Relaxed structures: TiTaNb

In TiTaNb, one Ti atom in 9 was replaced by Sc or W. All runs used one cell of 27 atoms, in which the atoms and the lattice relaxed.

TiTaNb (P3m1), relaxed in GAM (VASP):
{"group": "P3m1", "cell": {"a": 4.665, "c": 2.854}, "sites": [["Nb", "1b", "1/3", "2/3", 0.3103], ["Ta", "1c", "2/3", "1/3", 0.623], ["Ti", "1a", 0, 0, 0.0048]]}

TiTaNb (P3m1), relaxed in HSE06 (our DFT code):
{"group": "P3m1", "cell": {"a": 4.647, "c": 2.832}, "sites": [["Nb", "1b", "1/3", "2/3", 0.3389], ["Ta", "1c", "2/3", "1/3", 0.5997], ["Ti", "1a", 0, 0, 0.9995]]}

Sc substituting for Ti in TiTaNb (P3m1), 1 in 9, relaxed in r2SCAN (our DFT code):
{"group": "R3m", "cell": {"a": 13.965, "c": 8.578}, "sites": [["Nb", "9b", 0.1073, 0.5536, 0.552], ["Nb", "9b", 0.1101, 0.5551, 0.8901], ["Nb", "9b", 0.1108, 0.5554, 0.2213], ["Sc", "3a", 0, 0, 0.0012], ["Ta", "9b", 0.2205, 0.441, 0.8017], ["Ta", "9b", 0.2213, 0.4425, 0.4633], ["Ta", "9b", 0.2217, 0.4434, 0.1325], ["Ti", "3a", 0, 0, 0.3389], ["Ti", "3a", 0, 0, 0.6615], ["Ti", "18c", 0.0003, 0.3336, 0.6669]]}

Sc substituting for Ti in TiTaNb (P3m1), 1 in 9, relaxed in PBEsol (our DFT code):
{"group": "R3m", "cell": {"a": 13.807, "c": 8.525}, "sites": [["Nb", "9b", 0.1073, 0.5536, 0.5534], ["Nb", "9b", 0.1103, 0.5551, 0.8907], ["Nb", "9b", 0.1105, 0.5553, 0.2222], ["Sc", "3a", 0, 0, 0.0011], ["Ta", "9b", 0.2206, 0.4413, 0.8001], ["Ta", "9b", 0.2216, 0.4432, 0.4625], ["Ta", "9b", 0.2218, 0.4436, 0.1313], ["Ti", "3a", 0, 0, 0.3392], ["Ti", "3a", 0, 0, 0.6612], ["Ti", "18c", 0.0001, 0.3334, 0.6673]]}

Sc substituting for Ti in TiTaNb (P3m1), 1 in 9, relaxed in GAM (VASP):
{"group": "R3m", "cell": {"a": 14.054, "c": 8.578}, "sites": [["Nb", "9b", 0.107, 0.5535, 0.562], ["Nb", "9b", 0.1096, 0.5548, 0.8978], ["Nb", "9b", 0.1109, 0.2219, 0.5637], ["Sc", "3a", 0, 0, 0.998], ["Ta", "9b", 0.2209, 0.4418, 0.7939], ["Ta", "9b", 0.2213, 0.4426, 0.457], ["Ta", "9b", 0.2221, 0.4441, 0.1255], ["Ti", "3a", 0, 0, 0.3364], ["Ti", "3a", 0, 0, 0.6575], ["Ti", "18c", 0.0003, 0.3333, 0.6657]]}

Sc substituting for Ti in TiTaNb (P3m1), 1 in 9, relaxed in HSE06 (our DFT code):
{"group": "R3m", "cell": {"a": 13.995, "c": 8.533}, "sites": [["Nb", "9b", 0.1071, 0.5535, 0.5493], ["Nb", "9b", 0.1099, 0.5549, 0.8888], ["Nb", "9b", 0.111, 0.5555, 0.2192], ["Sc", "3a", 0, 0, 0.0022], ["Ta", "9b", 0.2202, 0.4404, 0.8041], ["Ta", "9b", 0.2208, 0.4415, 0.4646], ["Ta", "9b", 0.2213, 0.4426, 0.1345], ["Ti", "3a", 0, 0, 0.3398], ["Ti", "3a", 0, 0, 0.6617], ["Ti", "18c", 0.0006, 0.3339, 0.6667]]}

W substituting for Ti in TiTaNb (P3m1), 1 in 9, relaxed in r2SCAN (our DFT code):
{"group": "R3m", "cell": {"a": 13.911, "c": 8.524}, "sites": [["Nb", "9b", 0.1086, 0.2172, 0.8929], ["Nb", "9b", 0.1093, 0.5547, 0.8918], ["Nb", "9b", 0.1101, 0.2202, 0.5563], ["Ta", "9b", 0.2182, 0.1091, 0.1278], ["Ta", "9b", 0.2206, 0.4412, 0.4631], ["Ta", "9b", 0.2217, 0.1109, 0.4632], ["Ti", "3a", 0, 0, 0.3299], ["Ti", "3a", 0, 0, 0.6754], ["Ti", "18c", 0.0001, 0.3318, 0.9985], ["W", "3a", 0, 0, 0.0041]]}

W substituting for Ti in TiTaNb (P3m1), 1 in 9, relaxed in PBEsol (our DFT code):
{"group": "R3m", "cell": {"a": 13.77, "c": 8.463}, "sites": [["Nb", "9b", 0.1091, 0.2182, 0.893], ["Nb", "9b", 0.1097, 0.5549, 0.8924], ["Nb", "9b", 0.1103, 0.2206, 0.5572], ["Ta", "9b", 0.2191, 0.1096, 0.1272], ["Ta", "9b", 0.2208, 0.4415, 0.4618], ["Ta", "9b", 0.2222, 0.1111, 0.4623], ["Ti", "3a", 0, 0, 0.3301], ["Ti", "3a", 0, 0, 0.6754], ["Ti", "18c", 0.0001, 0.3323, 0.999], ["W", "3a", 0, 0, 0.0044]]}

W substituting for Ti in TiTaNb (P3m1), 1 in 9, relaxed in GAM (VASP):
{"group": "R3m", "cell": {"a": 13.979, "c": 8.548}, "sites": [["Nb", "9b", 0.1093, 0.2186, 0.8989], ["Nb", "9b", 0.1106, 0.2212, 0.5646], ["Nb", "9b", 0.1109, 0.5554, 0.8987], ["Ta", "9b", 0.219, 0.1095, 0.1227], ["Ta", "9b", 0.2215, 0.443, 0.4571], ["Ta", "9b", 0.2221, 0.1111, 0.4571], ["Ti", "3a", 0, 0, 0.3299], ["Ti", "3a", 0, 0, 0.6745], ["Ti", "18c", 0.0001, 0.3325, 0.9966], ["W", "3a", 0, 0, 0.0041]]}

W substituting for Ti in TiTaNb (P3m1), 1 in 9, relaxed in HSE06 (our DFT code):
{"group": "R3m", "cell": {"a": 13.905, "c": 8.514}, "sites": [["Nb", "9b", 0.1078, 0.2156, 0.8921], ["Nb", "9b", 0.1085, 0.5542, 0.8905], ["Nb", "9b", 0.1096, 0.2192, 0.5538], ["Ta", "9b", 0.2176, 0.1088, 0.1293], ["Ta", "9b", 0.2201, 0.4402, 0.4648], ["Ta", "9b", 0.221, 0.1105, 0.4652], ["Ti", "3a", 0, 0, 0.3317], ["Ti", "3a", 0, 0, 0.6748], ["Ti", "18c", 0.0001, 0.331, 0.9981], ["W", "3a", 0, 0, 0.0036]]}
